Ni5Ga2Al3 (P4/mmm)

The starting structure is that of NiAl (Pm-3m), with 2/5 of the Al replaced by Ga in one ordered arrangement.

We optimised the atoms and lattice with plane-wave PBE in VASP, keeping the symmetry. For comparison we relaxed it with the machine-learned potential PET-OMat-S.

Computing times, on virtual CPUs of a shared server
Method | k-points | One run
PBE (VASP) | 11×11×2 | 2.1 min on 2 CPUs
r2SCAN (VASP) | 11×11×2 | 3 min on 6 CPUs
PET-OMat-S | n/a | under 1 s on 1 CPU
One run is the wall time to compute the 10-atom cell from scratch, at fixed geometry with those k-points, plus any analysis of its bands, orbitals and charges, which differs between methods.

The density of states is a broadened average over interpolated bands, and can be 20% or more from the value at the Fermi level itself. The properties listed below are for a state with no moment on Ni.

The crystal is tetragonal (P4/mmm). Its primitive cell in POSCAR format:
Ni5Ga2Al3
1.0
2.9171 0 0
0 2.9171 0
0 0 14.384
Al Ni Ga
3 5 2
Direct
0.5 0.5 0.6983
0.5 0.5 0.5
0.5 0.5 0.3017
0 0 0.7978
0 0 0.5994
0 0 0.4006
0 0 0.2022
0 0 0
0.5 0.5 0.1015
0.5 0.5 0.8985

Formation energy (eV/atom): PBE gives −0.546, PET-OMat-S gives −0.535
Volume per atom (Å³): PBE gives 12.24, PET-OMat-S gives 12.14
Bulk modulus (GPa): PET-OMat-S gives 154
Density of states at E_F (states/eV per atom): PBE gives 0.42

It has no band gap in PBE, and the states at the Fermi level are mainly Ni d.

At 0 K, PET-OMat-S finds no imaginary vibration in a supercell of 40 atoms.